Relaxed structures: WMoS3Se

One point defect at a time was put into WMoS3Se: S-on-Mo antisite; Se-on-Mo antisite; Li interstitial. The perfect cell has 24 atoms. Its lattice was held, and the atoms relaxed.

A neutral Li interstitial in WMoS3Se (P3m1), 24-atom cell, relaxed in PBE+D3(BJ) (GPAW):
{"group": "P3m1", "cell": {"a": 6.36, "c": 12.263}, "sites": [["Li", "1c", "2/3", "1/3", 0.9935], ["Mo", "1b", "1/3", "2/3", 0.2384], ["Mo", "3d", 0.3315, 0.1657, 0.2376], ["S", "1a", 0, 0, 0.1104], ["S", "1b", "1/3", "2/3", 0.6086], ["S", "1b", "1/3", "2/3", 0.8664], ["S", "3d", 0.0044, 0.5022, 0.1126], ["S", "3d", 0.3308, 0.1654, 0.8647], ["S", "3d", 0.3334, 0.1667, 0.609], ["Se", "1a", 0, 0, 0.3791], ["Se", "3d", 0.5003, 0.0006, 0.379], ["W", "1a", 0, 0, 0.7367], ["W", "3d", 0.0018, 0.5009, 0.737]]}
